Relaxed structures: Cd5HgSe6

In Cd5HgSe6, one Se atom in 12 (site 3 of 4) was replaced by P, Sb or Bi. All runs used one cell of 24 atoms, in which the atoms and the lattice relaxed.

Cd5HgSe6 (R3), relaxed in r2SCAN:
{"group": "R3", "cell": {"a": 7.525, "c": 21.277}, "sites": [["Cd", "3a", 0, 0, 0.0004], ["Cd", "3a", 0, 0, 0.6666], ["Cd", "9b", 0.0001, 0.3343, 0.4998], ["Hg", "3a", 0, 0, 0.3337], ["Se", "3a", 0, 0, 0.1254], ["Se", "3a", 0, 0, 0.4596], ["Se", "3a", 0, 0, 0.7916], ["Se", "9b", 0.0022, 0.3337, 0.625]]}

Cd5HgSe6 (R3), relaxed in PBEsol:
{"group": "R3", "cell": {"a": 7.46, "c": 21.102}, "sites": [["Cd", "3a", 0, 0, 0.0004], ["Cd", "3a", 0, 0, 0.6666], ["Cd", "9b", 0.0002, 0.3342, 0.4999], ["Hg", "3a", 0, 0, 0.3336], ["Se", "3a", 0, 0, 0.1254], ["Se", "3a", 0, 0, 0.4595], ["Se", "3a", 0, 0, 0.7916], ["Se", "9b", 0.0021, 0.3337, 0.625]]}

Cd5HgSe6 (R3), relaxed in r2SCAN+D3(BJ):
{"group": "R3", "cell": {"a": 7.482, "c": 21.17}, "sites": [["Cd", "3a", 0, 0, 0.0004], ["Cd", "3a", 0, 0, 0.6666], ["Cd", "9b", 0.0002, 0.3344, 0.4999], ["Hg", "3a", 0, 0, 0.3338], ["Se", "3a", 0, 0, 0.1253], ["Se", "3a", 0, 0, 0.4597], ["Se", "3a", 0, 0, 0.7915], ["Se", "9b", 0.0022, 0.3337, 0.6249]]}

P substituting for Se (site 3 of 4) in Cd5HgSe6 (R3), 1 in 12, relaxed in r2SCAN:
24
Lattice="-7.4667 0 0 -3.7334 -6.4664 0 3.7334 -2.1555 14.2462" pbc="T T T"
Cd -3.733 -2.155 -0.001
Se -8.715 -6.478 0.922
Se -4.966 -4.309 0.922
Se -1.252 -2.146 0.922
Cd -8.843 -6.458 3.604
Cd -4.919 -4.429 3.604
Cd -1.171 -2.045 3.604
Se -7.467 -4.311 4.431
Se -3.733 -2.155 4.409
P -3.733 -6.466 4.475
Cd -3.733 -6.466 6.97
Cd -7.467 -4.311 7.091
Hg -3.733 -2.155 7.078
Se -1.263 -6.456 8.019
Se -4.978 -4.332 8.019
Se -1.226 -2.145 8.019
Cd -1.238 -6.467 10.671
Cd -4.981 -4.305 10.671
Cd -1.248 -2.161 10.671
Se -3.733 -6.466 11.565
Se 0 -4.311 11.589
Se -3.733 -2.155 11.584
Hg -3.733 -6.466 14.24
Cd -3.733 -2.155 14.24

P substituting for Se (site 3 of 4) in Cd5HgSe6 (R3), 1 in 12, relaxed in PBEsol:
24
Lattice="-7.402 0 0 -3.701 -6.4103 0 3.701 -2.1368 14.1205" pbc="T T T"
Cd -3.701 -2.137 0.001
Se -8.639 -6.421 0.918
Se -4.924 -4.272 0.918
Se -1.241 -2.128 0.918
Cd -8.765 -6.403 3.573
Cd -4.876 -4.389 3.573
Cd -1.163 -2.028 3.573
P -3.701 -6.41 4.433
Se -7.402 -4.274 4.389
Se -3.701 -2.137 4.371
Cd -3.701 -6.41 6.907
Cd -7.402 -4.274 7.024
Hg -3.701 -2.137 7.015
Se -1.253 -6.4 7.946
Se -4.934 -4.295 7.946
Se -1.216 -2.125 7.946
Cd -1.227 -6.41 10.575
Cd -4.938 -4.268 10.575
Cd -1.237 -2.143 10.575
Se -3.701 -6.41 11.465
Se 0 -4.274 11.488
Se -3.701 -2.137 11.483
Hg -3.701 -6.41 14.115
Cd -3.701 -2.137 14.117

P substituting for Se (site 3 of 4) in Cd5HgSe6 (R3), 1 in 12, relaxed in r2SCAN+D3(BJ):
24
Lattice="-7.4214 0 0 -3.7107 -6.4272 0 3.7107 -2.1424 14.1774" pbc="T T T"
Cd -3.711 -2.142 -0.001
Se -8.661 -6.438 0.921
Se -4.937 -4.282 0.921
Se -1.245 -2.135 0.921
Cd -8.789 -6.419 3.585
Cd -4.89 -4.402 3.585
Cd -1.164 -2.033 3.585
Se -7.421 -4.285 4.408
Se -3.711 -2.142 4.385
P -3.711 -6.427 4.455
Cd -3.711 -6.427 6.938
Hg -3.711 -2.142 7.038
Cd -7.421 -4.285 7.053
Se -1.255 -6.417 7.981
Se -4.947 -4.306 7.981
Se -1.219 -2.132 7.981
Cd -1.228 -6.428 10.618
Cd -4.951 -4.277 10.618
Cd -1.242 -2.149 10.618
Se -3.711 -6.427 11.508
Se 0 -4.285 11.536
Se -3.711 -2.142 11.533
Hg -3.711 -6.427 14.165
Cd -3.711 -2.142 14.174

Sb substituting for Se (site 3 of 4) in Cd5HgSe6 (R3), 1 in 12, relaxed in r2SCAN:
24
Lattice="-7.527 0 0 -3.7635 -6.5186 0 3.7635 -2.1729 14.3972" pbc="T T T"
Cd -3.763 -6.519 0.049
Se -8.753 -6.518 0.862
Se -5.033 -4.321 0.862
Se -1.268 -2.198 0.862
Cd -8.721 -6.51 3.522
Cd -5.056 -4.298 3.522
Cd -1.277 -2.23 3.522
Se -7.527 -4.346 4.518
Se -3.763 -2.173 4.49
Sb -3.763 -6.519 4.553
Cd 0 -4.346 7.214
Hg -3.763 -2.173 7.203
Cd -3.763 -6.519 7.299
Se -1.228 -6.509 8.159
Se -5.039 -4.327 8.159
Se -1.26 -2.201 8.159
Cd -1.213 -6.534 10.816
Cd -5.025 -4.302 10.816
Cd -1.289 -2.201 10.816
Se -3.763 -6.519 11.606
Se 0 -4.346 11.704
Se -3.763 -2.173 11.769
Hg -3.763 -6.519 14.26
Cd 0 -4.346 14.352

Sb substituting for Se (site 3 of 4) in Cd5HgSe6 (R3), 1 in 12, relaxed in PBEsol:
24
Lattice="-7.4609 0 0 -3.7305 -6.4613 0 3.7305 -2.1538 14.2703" pbc="T T T"
Cd -3.73 -6.461 0.054
Se -8.675 -6.459 0.855
Se -4.99 -4.283 0.855
Se -1.257 -2.18 0.855
Cd -8.643 -6.453 3.493
Cd -5.012 -4.259 3.493
Cd -1.267 -2.211 3.493
Sb -3.73 -6.461 4.512
Se -7.461 -4.308 4.479
Se -3.73 -2.154 4.452
Cd 0 -4.308 7.148
Hg -3.73 -2.154 7.133
Cd -3.73 -6.461 7.236
Se -1.218 -6.454 8.084
Se -4.993 -4.289 8.084
Se -1.25 -2.18 8.084
Cd -1.202 -6.478 10.719
Cd -4.98 -4.264 10.719
Cd -1.278 -2.181 10.719
Se -3.73 -6.461 11.504
Se 0 -4.308 11.599
Se -3.73 -2.154 11.668
Hg -3.73 -6.461 14.138
Cd 0 -4.308 14.226

Sb substituting for Se (site 3 of 4) in Cd5HgSe6 (R3), 1 in 12, relaxed in r2SCAN+D3(BJ):
24
Lattice="-7.4798 0 0 -3.7399 -6.4777 0 3.7399 -2.1592 14.3293" pbc="T T T"
Cd -3.74 -6.478 0.06
Se -8.694 -6.473 0.859
Se -5.006 -4.293 0.859
Se -1.259 -2.189 0.859
Cd -8.668 -6.466 3.503
Cd -5.026 -4.274 3.503
Cd -1.266 -2.216 3.503
Sb -3.74 -6.478 4.538
Se -7.48 -4.318 4.501
Se -3.74 -2.159 4.464
Cd 0 -4.318 7.178
Hg -3.74 -2.159 7.154
Cd -3.74 -6.478 7.272
Se -1.218 -6.47 8.122
Se -5.007 -4.297 8.122
Se -1.255 -2.188 8.122
Cd -1.2 -6.496 10.764
Cd -4.994 -4.269 10.764
Cd -1.286 -2.191 10.764
Se -3.74 -6.478 11.541
Se 0 -4.318 11.652
Se -3.74 -2.159 11.726
Hg -3.74 -6.478 14.176
Cd 0 -4.318 14.286

Bi substituting for Se (site 3 of 4) in Cd5HgSe6 (R3), 1 in 12, spin-polarized, relaxed in r2SCAN:
24
Lattice="-7.5445 0 0 -3.7722 -6.5337 0 3.7722 -2.1779 14.4435" pbc="T T T"
Cd -3.772 -6.534 0.061
Se -8.768 -6.529 0.84
Se -5.051 -4.329 0.84
Se -1.27 -2.21 0.84
Cd -8.676 -6.522 3.493
Cd -5.103 -4.253 3.493
Cd -1.31 -2.293 3.493
Se -7.544 -4.356 4.547
Se -3.772 -2.178 4.508
Bi -3.772 -6.534 4.606
Cd 0 -4.356 7.247
Hg -3.772 -2.178 7.222
Cd -3.772 -6.534 7.431
Se -1.214 -6.526 8.202
Se -5.058 -4.322 8.202
Se -1.273 -2.219 8.202
Cd -1.205 -6.553 10.858
Cd -5.039 -4.3 10.858
Cd -1.301 -2.214 10.858
Se -3.772 -6.534 11.619
Se 0 -4.356 11.74
Se -3.772 -2.178 11.822
Hg -3.772 -6.534 14.268
Cd 0 -4.356 14.387

Bi substituting for Se (site 3 of 4) in Cd5HgSe6 (R3), 1 in 12, spin-polarized, relaxed in PBEsol:
24
Lattice="-7.4753 0 0 -3.7376 -6.4738 0 3.7376 -2.1579 14.3226" pbc="T T T"
Cd -3.738 -6.474 0.065
Se -8.686 -6.468 0.836
Se -5.006 -4.288 0.836
Se -1.259 -2.191 0.836
Cd -8.6 -6.464 3.465
Cd -5.053 -4.216 3.465
Cd -1.297 -2.268 3.465
Se -7.475 -4.316 4.508
Se -3.738 -2.158 4.475
Bi -3.738 -6.474 4.562
Cd 0 -4.316 7.183
Hg -3.738 -2.158 7.161
Cd -3.738 -6.474 7.365
Se -1.204 -6.467 8.129
Se -5.01 -4.283 8.129
Se -1.261 -2.197 8.129
Cd -1.195 -6.494 10.766
Cd -4.992 -4.262 10.766
Cd -1.289 -2.192 10.766
Se -3.738 -6.474 11.523
Se 0 -4.316 11.639
Se -3.738 -2.158 11.726
Hg -3.738 -6.474 14.154
Cd 0 -4.316 14.265

Bi substituting for Se (site 3 of 4) in Cd5HgSe6 (R3), 1 in 12, spin-polarized, relaxed in r2SCAN+D3(BJ):
24
Lattice="-7.4972 0 0 -3.7486 -6.4928 0 3.7486 -2.1643 14.377" pbc="T T T"
Cd -3.749 -6.493 0.07
Se -8.71 -6.485 0.838
Se -5.023 -4.301 0.838
Se -1.261 -2.2 0.838
Cd -8.627 -6.478 3.474
Cd -5.071 -4.232 3.474
Cd -1.297 -2.275 3.474
Se -7.497 -4.329 4.529
Se -3.749 -2.164 4.482
Bi -3.749 -6.493 4.596
Cd 0 -4.329 7.21
Hg -3.749 -2.164 7.172
Cd -3.749 -6.493 7.41
Se -1.202 -6.487 8.165
Se -5.027 -4.29 8.165
Se -1.269 -2.208 8.165
Cd -1.192 -6.515 10.807
Cd -5.008 -4.268 10.807
Cd -1.297 -2.203 10.807
Se -3.749 -6.493 11.555
Se 0 -4.329 11.689
Se -3.749 -2.164 11.779
Hg -3.749 -6.493 14.187
Cd 0 -4.329 14.322
